Relaxed structures: SnGe2Si5

In SnGe2Si5, one Ge atom in 8 (site 2 of 2) was replaced by C, Ga or As. All runs used one cell of 32 atoms, in which the atoms and the lattice relaxed.

C substituting for Ge (site 2 of 2) in SnGe2Si5 (Pmm2), 1 in 8, relaxed in r2SCAN:
{"group": "Fmm2", "cell": {"a": 7.872, "b": 15.685, "c": 22.277}, "sites": [["C", "4a", 0, 0, 0.6868], ["Ge", "4a", 0, 0, 0.1863], ["Ge", "8c", 0, 0.2441, 0.6865], ["Ge", "16e", 0.2447, 0.1218, 0.8044], ["Si", "8b", 0.25, 0.25, 0.1258], ["Si", "8b", 0.25, 0.25, 0.3647], ["Si", "8c", 0, 0.106, 0.7378], ["Si", "8c", 0, 0.1215, 0.0129], ["Si", "8c", 0, 0.126, 0.5095], ["Si", "8c", 0, 0.127, 0.247], ["Si", "8d", 0.2154, 0, 0.6346], ["Si", "8d", 0.2487, 0, 0.3681], ["Si", "16e", 0.2438, 0.1224, 0.5704], ["Sn", "4a", 0, 0, 0.4391], ["Sn", "4a", 0, 0, 0.9384], ["Sn", "8c", 0, 0.2486, 0.9382]]}

C substituting for Ge (site 2 of 2) in SnGe2Si5 (Pmm2), 1 in 8, relaxed in PBEsol:
{"group": "Fmm2", "cell": {"a": 7.859, "b": 15.657, "c": 22.19}, "sites": [["C", "4a", 0, 0, 0.6867], ["Ge", "4a", 0, 0, 0.1853], ["Ge", "8c", 0, 0.2438, 0.6865], ["Ge", "16e", 0.2443, 0.1217, 0.8041], ["Si", "8b", 0.25, 0.25, 0.1256], ["Si", "8b", 0.25, 0.25, 0.3646], ["Si", "8c", 0, 0.1054, 0.7373], ["Si", "8c", 0, 0.121, 0.0135], ["Si", "8c", 0, 0.1262, 0.5097], ["Si", "8c", 0, 0.1269, 0.2467], ["Si", "8d", 0.2136, 0, 0.6352], ["Si", "8d", 0.2484, 0, 0.368], ["Si", "16e", 0.2436, 0.1219, 0.5707], ["Sn", "4a", 0, 0, 0.4393], ["Sn", "4a", 0, 0, 0.9384], ["Sn", "8c", 0, 0.2483, 0.9384]]}

C substituting for Ge (site 2 of 2) in SnGe2Si5 (Pmm2), 1 in 8, relaxed in r2SCAN+rVV10:
{"group": "Fmm2", "cell": {"a": 7.853, "b": 15.647, "c": 22.223}, "sites": [["C", "4a", 0, 0, 0.3132], ["Ge", "4a", 0, 0, 0.8139], ["Ge", "8c", 0, 0.244, 0.3134], ["Ge", "16e", 0.2446, 0.1218, 0.1956], ["Si", "8b", 0.25, 0.25, 0.1353], ["Si", "8b", 0.25, 0.25, 0.3741], ["Si", "8c", 0, 0.1059, 0.2622], ["Si", "8c", 0, 0.1214, 0.987], ["Si", "8c", 0, 0.1261, 0.4905], ["Si", "8c", 0, 0.127, 0.753], ["Si", "8d", 0.2152, 0, 0.3653], ["Si", "8d", 0.2486, 0, 0.6319], ["Si", "16e", 0.2438, 0.1223, 0.4296], ["Sn", "4a", 0, 0, 0.0616], ["Sn", "4a", 0, 0, 0.5609], ["Sn", "8c", 0, 0.2485, 0.0619]]}

Ga substituting for Ge (site 2 of 2) in SnGe2Si5 (Pmm2), 1 in 8, relaxed in r2SCAN:
{"group": "Fmm2", "cell": {"a": 7.924, "b": 15.949, "c": 22.687}, "sites": [["Ga", "4a", 0, 0, 0.3131], ["Ge", "4a", 0, 0, 0.8142], ["Ge", "8c", 0, 0.2496, 0.8128], ["Ge", "16e", 0.2487, 0.1257, 0.1923], ["Si", "8b", 0.25, 0.25, 0.1321], ["Si", "8b", 0.25, 0.25, 0.3743], ["Si", "8c", 0, 0.1242, 0.7535], ["Si", "8c", 0, 0.1245, 0.2542], ["Si", "8c", 0, 0.125, 0.4903], ["Si", "8c", 0, 0.1257, 0.9908], ["Si", "8d", 0.2485, 0, 0.3742], ["Si", "8d", 0.2497, 0, 0.133], ["Si", "16e", 0.2489, 0.1245, 0.9323], ["Sn", "4a", 0, 0, 0.0608], ["Sn", "4a", 0, 0, 0.561], ["Sn", "8c", 0, 0.2498, 0.561]]}

Ga substituting for Ge (site 2 of 2) in SnGe2Si5 (Pmm2), 1 in 8, relaxed in PBEsol:
{"group": "Fmm2", "cell": {"a": 7.914, "b": 15.92, "c": 22.615}, "sites": [["Ga", "4a", 0, 0, 0.6867], ["Ge", "4a", 0, 0, 0.1856], ["Ge", "8c", 0, 0.2496, 0.1872], ["Ge", "16e", 0.2486, 0.1257, 0.8077], ["Si", "8b", 0.25, 0.25, 0.1256], ["Si", "8b", 0.25, 0.25, 0.368], ["Si", "8c", 0, 0.1241, 0.2465], ["Si", "8c", 0, 0.1244, 0.7457], ["Si", "8c", 0, 0.1249, 0.5099], ["Si", "8c", 0, 0.1257, 0.0093], ["Si", "8d", 0.2481, 0, 0.6258], ["Si", "8d", 0.2497, 0, 0.8671], ["Si", "16e", 0.2489, 0.1244, 0.0677], ["Sn", "4a", 0, 0, 0.439], ["Sn", "4a", 0, 0, 0.9393], ["Sn", "8c", 0, 0.2497, 0.4391]]}

Ga substituting for Ge (site 2 of 2) in SnGe2Si5 (Pmm2), 1 in 8, relaxed in r2SCAN+rVV10:
{"group": "Fmm2", "cell": {"a": 7.898, "b": 15.912, "c": 22.645}, "sites": [["Ga", "4a", 0, 0, 0.6869], ["Ge", "4a", 0, 0, 0.1859], ["Ge", "8c", 0, 0.2496, 0.1873], ["Ge", "16e", 0.2487, 0.1258, 0.8078], ["Si", "8b", 0.25, 0.25, 0.1257], ["Si", "8b", 0.25, 0.25, 0.3678], ["Si", "8c", 0, 0.1242, 0.2465], ["Si", "8c", 0, 0.1245, 0.7458], ["Si", "8c", 0, 0.125, 0.5097], ["Si", "8c", 0, 0.1257, 0.0091], ["Si", "8d", 0.2484, 0, 0.6258], ["Si", "8d", 0.2497, 0, 0.8668], ["Si", "16e", 0.2489, 0.1245, 0.0677], ["Sn", "4a", 0, 0, 0.439], ["Sn", "4a", 0, 0, 0.9393], ["Sn", "8c", 0, 0.2498, 0.439]]}

As substituting for Ge (site 2 of 2) in SnGe2Si5 (Pmm2), 1 in 8, relaxed in r2SCAN:
{"group": "Fmm2", "cell": {"a": 7.985, "b": 15.903, "c": 22.513}, "sites": [["As", "4a", 0, 0, 0.6856], ["Ge", "4a", 0, 0, 0.1874], ["Ge", "8c", 0, 0.2498, 0.6857], ["Ge", "16e", 0.2491, 0.1243, 0.3077], ["Si", "8b", 0.25, 0.25, 0.1255], ["Si", "8b", 0.25, 0.25, 0.3677], ["Si", "8c", 0, 0.1245, 0.01], ["Si", "8c", 0, 0.1251, 0.5096], ["Si", "8c", 0, 0.1257, 0.2471], ["Si", "8c", 0, 0.1262, 0.7478], ["Si", "8d", 0.2438, 0, 0.1247], ["Si", "8d", 0.2498, 0, 0.3685], ["Si", "16e", 0.2494, 0.1255, 0.5672], ["Sn", "4a", 0, 0, 0.4388], ["Sn", "4a", 0, 0, 0.9387], ["Sn", "8c", 0, 0.2498, 0.9384]]}

As substituting for Ge (site 2 of 2) in SnGe2Si5 (Pmm2), 1 in 8, relaxed in PBEsol:
{"group": "Fmm2", "cell": {"a": 7.978, "b": 15.873, "c": 22.441}, "sites": [["As", "4a", 0, 0, 0.6854], ["Ge", "4a", 0, 0, 0.1873], ["Ge", "8c", 0, 0.2497, 0.6856], ["Ge", "16e", 0.249, 0.1242, 0.3077], ["Si", "8b", 0.25, 0.25, 0.1255], ["Si", "8b", 0.25, 0.25, 0.3677], ["Si", "8c", 0, 0.1244, 0.0103], ["Si", "8c", 0, 0.1253, 0.5097], ["Si", "8c", 0, 0.1258, 0.2471], ["Si", "8c", 0, 0.1261, 0.7478], ["Si", "8d", 0.2441, 0, 0.1246], ["Si", "8d", 0.2498, 0, 0.3687], ["Si", "16e", 0.2492, 0.1256, 0.5671], ["Sn", "4a", 0, 0, 0.4389], ["Sn", "4a", 0, 0, 0.9388], ["Sn", "8c", 0, 0.2496, 0.9384]]}

As substituting for Ge (site 2 of 2) in SnGe2Si5 (Pmm2), 1 in 8, relaxed in r2SCAN+rVV10:
{"group": "Fmm2", "cell": {"a": 7.965, "b": 15.864, "c": 22.458}, "sites": [["As", "4a", 0, 0, 0.6857], ["Ge", "4a", 0, 0, 0.1874], ["Ge", "8c", 0, 0.2498, 0.6857], ["Ge", "16e", 0.2491, 0.1243, 0.3077], ["Si", "8b", 0.25, 0.25, 0.1256], ["Si", "8b", 0.25, 0.25, 0.3677], ["Si", "8c", 0, 0.1244, 0.01], ["Si", "8c", 0, 0.1251, 0.5096], ["Si", "8c", 0, 0.1257, 0.2471], ["Si", "8c", 0, 0.1263, 0.7478], ["Si", "8d", 0.244, 0, 0.1247], ["Si", "8d", 0.2498, 0, 0.3685], ["Si", "16e", 0.2494, 0.1255, 0.5672], ["Sn", "4a", 0, 0, 0.4387], ["Sn", "4a", 0, 0, 0.9386], ["Sn", "8c", 0, 0.2498, 0.9384]]}
